Orthorhombic Ni2Pt2Al3Si5 from first principles

This crystal was modelled from PtAl2 (Fm-3m) by making a 1 + 1 superlattice of Pt and Ni (110) planes, then replacing 62.5% of the Al by Si in an ordered pattern.

How was it computed?
We optimised the atoms and lattice with plane-wave r2SCAN in VASP, keeping the symmetry. For comparison we relaxed it with the machine-learned potential MACE-MPA-0.

Computing times, on virtual CPUs of a shared Intel Xeon server
Method | k-points | One run
r2SCAN (VASP) | 6×6×6 | not given
r2SCAN (GPAW) | 6×6×6 | 7.7 min on 8 CPUs
OFR2 (VASP) | 6×6×6 | not given
r2SCAN+rVV10 (VASP) | 6×6×6 | not given
HSE06 (VASP) | 6×6×6 | not given
N12-SX (VASP) | 6×6×6 | not given
MACE-MPA-0 | n/a | under 1 s on 1 CPU
PBEsol+DMFT (w2dynamics) | 6×6×6 | not given
One run is the wall time to compute the 12-atom cell from scratch, at fixed geometry with those k-points, plus any analysis of its bands, orbitals and charges, which differs between methods. HSE06 (VASP) takes its exact exchange from every second k-point along each axis. N12-SX (VASP) takes its exact exchange from every second k-point along each axis. DMFT's k-points and times are for primitive cells, which can have fewer atoms, and one run covers its bands and all the iterations of its loop.

The properties listed below are for a state with no moment on Ni. The density of states is a broadened average over interpolated bands, and can be 20% or more from the value at the Fermi level itself.

Where are the atoms?
Orthorhombic, Fmm2 (No. 42), with a = 7.831 Å, b = 7.881 Å, c = 11.488 Å
Al 8b (1/4, 1/4, 0.1339), 4a (0, 0, 0.3690)
Si 4a (0, 0, 0.8640), 8b (1/4, 1/4, 0.3646), 4a (0, 0, 0.1386), 4a (0, 0, 0.6301)
Ni 8d (0.257, 0, 0.2531)
Pt 8c (0, 0.258, 0.4975)

What does the calculation predict?
Property | r2SCAN | MACE-MPA-0
Formation energy (eV/atom) | −0.613 | −0.577
Volume per atom (Å³) | 14.77 | 15.23
Bulk modulus (GPa) | n/a | 147
Density of states within 0.4 eV of E_F (states/eV per atom) | 0.24 | n/a

It has no band gap in r2SCAN. It has none in HSE06 or N12-SX either. With 7×7×7 k-points in place of 6×6×6, r2SCAN gives a density of states within 0.4 eV of E_F of 0.21 states/eV per atom. Dynamical mean-field theory (PBEsol+DMFT in w2dynamics; U = 8.5 eV and J = 0.93 eV on Ni d) describes the paramagnet at 600 K. Such results depend on U and J. The paramagnet is a Fermi liquid. It has a mass enhancement of 1.0 and no large unscreened d moment.

What is known of its stability?
At 0 K, MACE-MPA-0 finds no imaginary vibration in a supercell of 48 atoms. Its r2SCAN energy of mixing from NiPtAl4 and NiPtSi4 in the P4/mmm structure is −121 meV/atom.